Relaxed structures: Pd6CuIn

In Pd6CuIn, one Pd atom in 24 (next to 2 Cu, 2 In and 8 Pd) was replaced by Zn, Ag or Pt. All runs used one cell of 32 atoms, in which the atoms and the lattice relaxed.

Pd6CuIn (P4/mmm), relaxed in r2SCAN:
{"group": "P4/mmm", "cell": {"a": 3.933, "c": 7.782}, "sites": [["Cu", "1c", 0.5, 0.5, 0], ["In", "1d", 0.5, 0.5, 0.5], ["Pd", "1a", 0, 0, 0], ["Pd", "1b", 0, 0, 0.5], ["Pd", "4i", 0, 0.5, 0.2397]]}

Pd6CuIn (P4/mmm), relaxed in PBEsol:
{"group": "P4/mmm", "cell": {"a": 3.9, "c": 7.742}, "sites": [["Cu", "1c", 0.5, 0.5, 0], ["In", "1d", 0.5, 0.5, 0.5], ["Pd", "1a", 0, 0, 0], ["Pd", "1b", 0, 0, 0.5], ["Pd", "4i", 0, 0.5, 0.2394]]}

Pd6CuIn (P4/mmm), relaxed in r2SCAN+rVV10:
{"group": "P4/mmm", "cell": {"a": 3.915, "c": 7.747}, "sites": [["Cu", "1c", 0.5, 0.5, 0], ["In", "1d", 0.5, 0.5, 0.5], ["Pd", "1a", 0, 0, 0], ["Pd", "1b", 0, 0, 0.5], ["Pd", "4i", 0, 0.5, 0.2397]]}

Pd6CuIn (P4/mmm), relaxed in HSE06:
{"group": "P4/mmm", "cell": {"a": 4.038, "c": 7.445}, "sites": [["Cu", "1c", 0.5, 0.5, 0], ["In", "1d", 0.5, 0.5, 0.5], ["Pd", "1a", 0, 0, 0], ["Pd", "1b", 0, 0, 0.5], ["Pd", "4i", 0, 0.5, 0.2421]]}

Pd6CuIn (P4/mmm), relaxed in HISS (doubtful: it relaxed to a cell whose proportions differ from the given one's by over 8%):
{"group": "P4/mmm", "cell": {"a": 4.048, "c": 7.396}, "sites": [["Cu", "1c", 0.5, 0.5, 0], ["In", "1d", 0.5, 0.5, 0.5], ["Pd", "1a", 0, 0, 0], ["Pd", "1b", 0, 0, 0.5], ["Pd", "4i", 0, 0.5, 0.2431]]}

Zn substituting for Pd (next to 2 Cu, 2 In and 8 Pd) in Pd6CuIn (P4/mmm), 1 in 24, relaxed in r2SCAN:
32
Lattice="0 7.6806 0 -7.9559 0 0 3.978 3.8403 7.866" pbc="T T T"
Pd -3.978 0.02 0.018
Pd 0 0.06 0.016
Pd -3.978 3.82 0.018
Pd 0 3.78 0.016
Cu -5.977 5.76 0.03
Cu -1.979 5.76 0.03
Zn 0 1.92 1.8
Pd -3.978 1.92 1.911
Pd -6 3.772 1.89
Pd -1.956 3.772 1.89
Pd -3.978 5.76 1.883
Pd 0 5.76 1.894
Pd -6 7.749 1.89
Pd -1.956 7.749 1.89
Pd 0 3.726 3.893
Pd -3.978 3.872 3.921
In -1.945 5.76 3.904
In 1.945 5.76 3.904
Pd -3.978 7.649 3.921
Pd 0 7.795 3.893
In -5.902 9.601 3.997
In -2.054 9.601 3.997
Pd -3.978 5.76 5.934
Pd 0 5.76 5.934
Pd -1.985 3.846 5.984
Pd 1.985 3.846 5.984
Pd -1.985 7.675 5.984
Pd 1.985 7.675 5.984
Pd -3.978 9.601 6.012
Pd 0 9.601 6.031
Cu -1.966 5.76 7.836
Cu 1.966 5.76 7.836

Zn substituting for Pd (next to 2 Cu, 2 In and 8 Pd) in Pd6CuIn (P4/mmm), 1 in 24, relaxed in PBEsol:
32
Lattice="0 7.6523 0 -7.8769 0 0 3.9385 3.8261 7.8022" pbc="T T T"
Pd -3.938 0.014 0.016
Pd 0 0.051 0.014
Pd -3.938 3.812 0.016
Pd 0 3.775 0.014
Cu -5.914 5.739 0.026
Cu -1.963 5.739 0.026
Zn 0 1.913 1.79
Pd -3.938 1.913 1.889
Pd -5.936 3.767 1.872
Pd -1.941 3.767 1.872
Pd -3.938 5.739 1.87
Pd 0 5.739 1.872
Pd -5.936 7.712 1.872
Pd -1.941 7.712 1.872
Pd 0 3.73 3.865
Pd -3.938 3.853 3.891
In -1.93 5.739 3.877
In 1.93 5.739 3.877
Pd -3.938 7.625 3.891
Pd 0 7.748 3.865
In -5.851 9.565 3.958
In -2.026 9.565 3.958
Pd -1.966 3.831 5.937
Pd 1.966 3.831 5.937
Pd -3.938 5.739 5.895
Pd 0 5.739 5.898
Pd -1.966 7.648 5.937
Pd 1.966 7.648 5.937
Pd -3.938 9.565 5.962
Pd 0 9.565 5.974
Cu -1.946 5.739 7.775
Cu 1.946 5.739 7.775

Zn substituting for Pd (next to 2 Cu, 2 In and 8 Pd) in Pd6CuIn (P4/mmm), 1 in 24, relaxed in HSE06:
32
Lattice="0 7.5348 0 -8.0872 0 0 4.0436 3.7674 7.9549" pbc="T T T"
Pd -4.044 0.024 0.025
Pd 0 0.056 0.017
Pd -4.044 3.744 0.025
Pd 0 3.712 0.017
Cu -6.091 5.651 0.035
Cu -1.996 5.651 0.035
Zn 0 1.884 1.823
Pd -4.044 1.884 1.937
Pd -6.109 3.69 1.931
Pd -1.978 3.69 1.931
Pd -4.044 5.651 1.897
Pd -6.109 7.612 1.931
Pd -1.978 7.612 1.931
Pd 0 5.651 1.957
Pd 0 3.622 3.945
Pd -4.044 3.812 3.945
In -1.965 5.651 3.947
In 1.965 5.651 3.947
Pd -4.044 7.49 3.945
Pd 0 7.68 3.945
In -5.983 9.419 4.048
In -2.104 9.419 4.048
Pd -2.019 3.774 6.033
Pd 2.019 3.774 6.033
Pd -4.044 5.651 5.98
Pd 0 5.651 5.991
Pd -2.019 7.529 6.033
Pd 2.019 7.529 6.033
Pd -4.044 9.419 6.046
Pd 0 9.419 6.118
Cu -2.003 5.651 7.919
Cu 2.003 5.651 7.919

Zn substituting for Pd (next to 2 Cu, 2 In and 8 Pd) in Pd6CuIn (P4/mmm), 1 in 24, relaxed in HISS:
32
Lattice="0 7.4999 0 -8.1386 0 0 4.0693 3.7499 7.927" pbc="T T T"
Pd -4.069 0.031 0.024
Pd 0 0.057 0.019
Pd -4.069 3.719 0.024
Pd 0 3.693 0.019
Cu -6.138 5.625 0.035
Cu -2.001 5.625 0.035
Zn 0 1.875 1.814
Pd -4.069 1.875 1.932
Pd -6.151 3.667 1.933
Pd -1.988 3.667 1.933
Pd -4.069 5.625 1.882
Pd -6.151 7.583 1.933
Pd -1.988 7.583 1.933
Pd 0 5.625 1.973
Pd 0 3.584 3.936
Pd -4.069 3.798 3.924
In -1.974 5.625 3.938
In 1.974 5.625 3.938
Pd -4.069 7.452 3.924
Pd 0 7.666 3.936
In -6.014 9.375 4.04
In -2.125 9.375 4.04
Pd -4.069 5.625 5.949
Pd -2.033 3.756 6.003
Pd 2.033 3.756 6.003
Pd 0 5.625 5.957
Pd -2.033 7.494 6.003
Pd 2.033 7.494 6.003
Pd -4.069 9.375 6.013
Pd 0 9.375 6.114
Cu -2.022 5.625 7.885
Cu 2.022 5.625 7.885

Ag substituting for Pd (next to 2 Cu, 2 In and 8 Pd) in Pd6CuIn (P4/mmm), 1 in 24, relaxed in r2SCAN:
32
Lattice="0 7.8538 0 -7.8994 0 0 3.9497 3.9269 7.8018" pbc="T T T"
Pd -3.95 0.001 0.004
Pd -3.95 3.926 0.004
Cu -5.927 5.89 0.006
Cu -1.972 5.89 0.006
Ag 0 1.963 1.83
Pd -3.95 1.963 1.876
Pd -5.922 3.925 1.873
Pd -1.978 3.925 1.873
Pd -3.95 5.89 1.868
Pd 0 5.89 1.89
Pd -5.922 7.855 1.873
Pd -1.978 7.855 1.873
Pd -3.95 3.947 3.9
Pd 0 3.899 3.903
In -1.965 5.89 3.902
In 1.965 5.89 3.902
Pd -3.95 7.834 3.9
Pd 0 7.882 3.903
In -5.892 9.817 3.925
In -2.007 9.817 3.925
Pd -1.973 3.927 5.931
Pd 1.973 3.927 5.931
Pd -3.95 5.89 5.943
Pd 0 5.89 5.925
Pd -1.973 7.854 5.931
Pd 1.973 7.854 5.931
Pd -3.95 9.817 5.912
Pd 0 9.817 5.943
Cu -1.948 5.89 7.78
Cu 1.948 5.89 7.78
Pd -3.95 7.881 7.793
Pd -3.95 11.753 7.793

Ag substituting for Pd (next to 2 Cu, 2 In and 8 Pd) in Pd6CuIn (P4/mmm), 1 in 24, relaxed in PBEsol:
32
Lattice="0 7.7918 0 -7.8309 0 0 3.9154 3.8959 7.7554" pbc="T T T"
Pd -3.915 3.896 0.003
Cu -5.875 5.844 0.003
Cu -1.956 5.844 0.003
Pd -3.915 7.792 0.003
Ag 0 1.948 1.828
Pd -3.915 1.948 1.861
Pd -5.87 3.897 1.858
Pd -1.961 3.897 1.858
Pd -3.915 5.844 1.857
Pd 0 5.844 1.87
Pd -5.87 7.79 1.858
Pd -1.961 7.79 1.858
Pd -3.915 3.912 3.877
Pd 0 3.877 3.88
In -1.95 5.844 3.88
In 1.95 5.844 3.88
Pd -3.915 7.776 3.877
Pd 0 7.811 3.88
In -5.846 9.74 3.897
In -1.984 9.74 3.897
Pd -1.956 3.896 5.898
Pd 1.956 3.896 5.898
Pd -3.915 5.844 5.908
Pd 0 5.844 5.896
Pd -1.956 7.792 5.898
Pd 1.956 7.792 5.898
Pd -3.915 9.74 5.882
Pd 0 9.74 5.906
Cu -1.936 5.844 7.738
Cu 1.936 5.844 7.738
Pd -3.915 7.815 7.747
Pd -3.915 11.664 7.747

Ag substituting for Pd (next to 2 Cu, 2 In and 8 Pd) in Pd6CuIn (P4/mmm), 1 in 24, relaxed in HSE06:
32
Lattice="0 7.887 0 -8.004 0 0 4.002 3.9435 7.7289" pbc="T T T"
Pd -4.002 3.944 0.008
Cu -6.015 5.915 0.008
Cu -1.989 5.915 0.008
Pd -4.002 7.887 0.008
Ag 0 1.972 1.81
Pd -4.002 1.972 1.869
Pd -6.007 3.936 1.873
Pd -1.997 3.936 1.873
Pd -4.002 5.915 1.856
Pd 0 5.915 1.91
Pd -6.007 7.895 1.873
Pd -1.997 7.895 1.873
Pd 0 3.902 3.877
Pd -4.002 3.967 3.852
In -1.99 5.915 3.868
In 1.99 5.915 3.868
Pd -4.002 7.863 3.852
Pd 0 7.928 3.877
In -5.968 9.859 3.893
In -2.036 9.859 3.893
Pd -4.002 9.859 5.825
Pd -2.002 3.944 5.859
Pd 2.002 3.944 5.859
Pd -4.002 5.915 5.863
Pd 0 5.915 5.863
Pd -2.002 7.886 5.859
Pd 2.002 7.886 5.859
Pd 0 9.859 5.891
Cu -1.977 5.915 7.702
Cu 1.977 5.915 7.702
Pd -4.002 7.922 7.716
Pd -4.002 11.796 7.716

Ag substituting for Pd (next to 2 Cu, 2 In and 8 Pd) in Pd6CuIn (P4/mmm), 1 in 24, relaxed in HISS:
32
Lattice="0 7.7686 0 -8.132 0 0 4.066 3.8843 7.7196" pbc="T T T"
Pd -4.066 3.88 0.013
Cu -6.12 5.826 0.009
Cu -2.012 5.826 0.009
Pd -4.066 7.773 0.013
Ag 0 1.942 1.802
Pd -4.066 1.942 1.875
Pd -6.109 3.873 1.883
Pd -2.023 3.873 1.883
Pd -4.066 5.826 1.85
Pd 0 5.826 1.935
Pd -6.109 7.78 1.883
Pd -2.023 7.78 1.883
Pd -4.066 3.918 3.835
Pd -4.066 7.735 3.835
Pd 0 3.827 3.883
In -2.016 5.826 3.866
In 2.016 5.826 3.866
Pd 0 7.826 3.883
In -6.062 9.711 3.89
In -2.07 9.711 3.89
Pd -2.034 3.885 5.841
Pd 2.034 3.885 5.841
Pd -4.066 5.826 5.846
Pd -2.034 7.768 5.841
Pd 2.034 7.768 5.841
Pd -4.066 9.711 5.784
Pd 0 5.826 5.852
Pd 0 9.711 5.9
Cu -2.015 5.826 7.69
Cu 2.015 5.826 7.69
Pd -4.066 7.818 7.7
Pd -4.066 11.604 7.7

Pt substituting for Pd (next to 2 Cu, 2 In and 8 Pd) in Pd6CuIn (P4/mmm), 1 in 24, relaxed in r2SCAN:
32
Lattice="0 7.8494 0 -7.8697 0 0 3.9349 3.9247 7.8015" pbc="T T T"
Cu -5.904 1.962 0.002
Cu -1.966 1.962 0.002
Cu -5.899 5.887 0
Cu -1.971 5.887 0
Pd -3.935 1.962 1.877
Pt 0 1.962 1.857
Pd -5.901 3.922 1.871
Pd -1.969 3.922 1.871
Pd -3.935 5.887 1.87
Pd 0 5.887 1.869
Pd -5.901 7.852 1.871
Pd -1.969 7.852 1.871
Pd -3.935 3.925 3.903
Pd 0 3.921 3.896
In -1.966 5.887 3.898
In 1.966 5.887 3.898
Pd -3.935 7.849 3.903
Pd 0 7.853 3.896
In -1.971 9.812 3.911
In 1.971 9.812 3.911
Pd -1.966 3.927 5.931
Pd 1.966 3.927 5.931
Pd -3.935 5.887 5.922
Pd 0 5.887 5.923
Pd -1.966 7.848 5.931
Pd 1.966 7.848 5.931
Pd -3.935 9.812 5.94
Pd 0 9.812 5.936
Pd -3.935 3.927 7.8
Pd 0 3.929 7.801
Pd -3.935 7.847 7.8
Pd 0 7.846 7.801

Pt substituting for Pd (next to 2 Cu, 2 In and 8 Pd) in Pd6CuIn (P4/mmm), 1 in 24, relaxed in PBEsol:
32
Lattice="0 7.792 0 -7.8053 0 0 3.9026 3.896 7.7527" pbc="T T T"
Pd -3.903 0.003 -0.001
Cu -5.854 1.948 0
Cu -1.952 1.948 0
Pd -3.903 3.893 -0.001
Cu -5.851 5.844 0.001
Cu -1.954 5.844 0.001
Pt 0 1.948 1.842
Pd -3.903 1.948 1.862
Pd -5.853 3.893 1.857
Pd -1.952 3.893 1.857
Pd -3.903 5.844 1.856
Pd 0 5.844 1.857
Pd -5.853 7.795 1.857
Pd -1.952 7.795 1.857
Pd -3.903 3.898 3.878
Pd 0 3.89 3.872
In -1.949 5.844 3.874
In 1.949 5.844 3.874
Pd -3.903 7.79 3.878
Pd 0 7.798 3.872
In -1.958 9.74 3.888
In 1.958 9.74 3.888
Pd -1.95 3.898 5.897
Pd 1.95 3.898 5.897
Pd -3.903 5.844 5.888
Pd 0 5.844 5.888
Pd -1.95 7.79 5.897
Pd 1.95 7.79 5.897
Pd -3.903 9.74 5.903
Pd 0 9.74 5.901
Pd -3.903 3.897 7.75
Pd -3.903 7.791 7.75

Pt substituting for Pd (next to 2 Cu, 2 In and 8 Pd) in Pd6CuIn (P4/mmm), 1 in 24, relaxed in r2SCAN+rVV10:
32
Lattice="0 7.8144 0 -7.8356 0 0 3.9178 3.9072 7.7623" pbc="T T T"
Cu -5.878 1.954 0.001
Cu -1.958 1.954 0.001
Cu -5.874 5.861 0
Cu -1.962 5.861 0
Pt 0 1.954 1.847
Pd -3.918 1.954 1.867
Pd -5.875 3.905 1.861
Pd -1.96 3.905 1.861
Pd -3.918 5.861 1.86
Pd 0 5.861 1.86
Pd -5.875 7.816 1.861
Pd -1.96 7.816 1.861
Pd -3.918 3.909 3.883
Pd 0 3.904 3.877
In -1.957 5.861 3.879
In 1.957 5.861 3.879
Pd -3.918 7.813 3.883
Pd 0 7.818 3.877
In -1.963 9.768 3.891
In 1.963 9.768 3.891
Pd -1.958 3.909 5.902
Pd 1.958 3.909 5.902
Pd -3.918 5.861 5.894
Pd 0 5.861 5.894
Pd -1.958 7.813 5.902
Pd 1.958 7.813 5.902
Pd -3.918 9.768 5.909
Pd 0 9.768 5.906
Pd -3.918 3.908 7.76
Pd 0 3.911 7.761
Pd -3.918 7.814 7.76
Pd 0 7.81 7.761

Pt substituting for Pd (next to 2 Cu, 2 In and 8 Pd) in Pd6CuIn (P4/mmm), 1 in 24, relaxed in HSE06:
32
Lattice="0 7.7835 0 -8.0146 0 0 4.0073 3.8918 7.7762" pbc="T T T"
Pd 0 0.017 0.002
Cu -6.007 1.946 0
Cu -2.008 1.946 0
Pd 0 3.874 0.002
Cu -6.005 5.838 0
Cu -2.01 5.838 0
Pd -4.007 1.946 1.89
Pt 0 1.946 1.863
Pd -6.008 3.885 1.88
Pd -2.007 3.885 1.88
Pd -4.007 5.838 1.879
Pd 0 5.838 1.869
Pd -6.008 7.79 1.88
Pd -2.007 7.79 1.88
Pd -4.007 3.894 3.898
Pd 0 3.883 3.875
In -6.012 5.838 3.883
In -2.002 5.838 3.883
Pd -4.007 7.782 3.898
Pd 0 7.792 3.875
In -2.01 9.729 3.903
In 2.01 9.729 3.903
Pd -2.001 3.894 5.898
Pd 2.001 3.894 5.898
Pd -4.007 5.838 5.893
Pd 0 5.838 5.877
Pd -2.001 7.781 5.898
Pd 2.001 7.781 5.898
Pd -4.007 9.729 5.922
Pd 0 9.729 5.898
Pd 0 3.898 7.773
Pd 0 7.778 7.773

Pt substituting for Pd (next to 2 Cu, 2 In and 8 Pd) in Pd6CuIn (P4/mmm), 1 in 24, relaxed in HISS:
32
Lattice="0 7.7896 0 -8.163 0 0 4.0815 3.8948 7.6248" pbc="T T T"
Pd 0 0.02 0.005
Cu -6.123 1.947 0.003
Cu -2.04 1.947 0.003
Pd 0 3.875 0.005
Cu -6.118 5.842 0.001
Cu -2.045 5.842 0.001
Pt 0 1.947 1.842
Pd -4.081 5.842 1.849
Pd 0 5.842 1.846
Pd -4.081 1.947 1.857
Pd -6.121 3.891 1.855
Pd -2.042 3.891 1.855
Pd -6.121 7.793 1.855
Pd -2.042 7.793 1.855
Pd -4.081 3.895 3.816
Pd 0 3.886 3.802
In -6.123 5.842 3.808
In -2.04 5.842 3.808
Pd -4.081 7.79 3.816
Pd 0 7.799 3.802
In -6.116 9.737 3.822
In -2.047 9.737 3.822
Pd -2.04 3.895 5.771
Pd 2.04 3.895 5.771
Pd -4.081 5.842 5.763
Pd 0 5.842 5.756
Pd -2.04 7.789 5.771
Pd 2.04 7.789 5.771
Pd -4.081 9.737 5.794
Pd 0 9.737 5.777
Pd 0 3.901 7.622
Pd 0 7.784 7.622
